MgNiB3O7 (Cmme)

The starting structure is that of CaAlB3O7 (Cmme), with Al replaced by Ni, and Ca replaced by Mg.

Method
VASP relaxed the atoms and the lattice in PBE+U, with PBE PAW potentials (B, O, Mg, Ni_pv), a 520 eV cutoff, Gaussian smearing of 0.05 eV, U = 6.2 eV on Ni d and 4×4×5 k-points along the computed cell's own vectors. r2SCAN was run once at that geometry, with no U, from the same starting spins. The spins are collinear and spin–orbit coupling is left out, so no moment has an orbital part. An atom's moment is the part within a sphere round it, so the atoms' moments needn't add up to the cell's. In a test, such moments on V to Ni lay typically 0.2 to 0.4 μB from measured ordered moments. In a test, a search of spin orders like the one below ended with antiparallel spins for three in four known antiferromagnets, and with parallel ones for seven in eight ferromagnets.

Computing times, on virtual CPUs of a shared server
Method | k-points | Work | Runs | Total CPU time
PBE+U (VASP) | 4×4×5 | 1 cell of 24 atoms, relaxed | 10 | 2.6 h
r2SCAN (VASP) | 4×4×5 | 1 cell of 24 atoms, fixed geometry | 1 | 34 min
A total includes any relaxation, mostly from another method's geometry, and further runs for band edges, spin states, other properties or references, whose cells and meshes can differ.

A machine-learned potential finds that the relaxed structure, once disturbed, distorts and gains about 49 meV per atom or more. In a metal, r2SCAN tends to overstate moments. The PBE+U formation energy is against the pure elements, each relaxed by the same method but with no U on Ni. It includes the fitted corrections of Wang et al. (2021) that the Materials Project uses: −0.687 eV for each O and −2.541 eV for each Ni. In a test on known compounds, such values lay typically 0.05 eV per atom from measured enthalpies, and over 0.18 in one case of ten. It doesn't show whether the crystal is stable against other compounds.

Structure
The crystal is orthorhombic, Cmme (No. 67), with a = 7.861 Å, b = 11.702 Å, c = 4.445 Å. These and the sites are of the conventional cell, and the computed one has 24 atoms.

Element | Site | Position | Spin moment in PBE+U (μB) | Spin moment in r2SCAN (μB)
B | 8m | 0, 0.1377, 0.4516 | 0.00 | 0.00
B | 4b | 1/4, 0, 1/2 | 0.00 | 0.00
O | 8m | 0, 0.6408, 0.2260 | −0.14 | −0.06
O | 16o | 0.1493, 0.0762, 0.3064 | 0.00 | 0.04
O | 4g | 0, 1/4, 0.3126 | −0.03 | −0.01
Mg | 4e | 1/4, 1/4, 0 | 0.00 | 0.00
Ni | 4c | 0, 0, 0 | 1.37 | 0.97

Results
Property | Method and value
Net spin moment of the 24-atom cell | PBE+U gives 2.00 μB, r2SCAN gives 2.00 μB
Formation energy | PBE+U gives −2.420 eV/atom
Volume | PBE+U gives 8.52 Å³ per atom

In PBE+U the state given has parallel spins, and no gap or one of under 0.1 eV. Its spins started with sizes of 1 μB on Ni. The crystal was first relaxed from a start with parallel spins, and one other pattern of signs was then tried at that geometry. The first state is the one given. The other had antiparallel spins that cancel, and lay 24 meV per atom of Ni above it. An order that wasn't tried may lie lower. The same was done from high starting moments on Ni, which ended 43 meV per atom higher, with up to 2.1 μB on Ni. The relaxation kept the symmetry of the atoms and their starting spins. Any distortions of under 0.02 Å were then averaged out.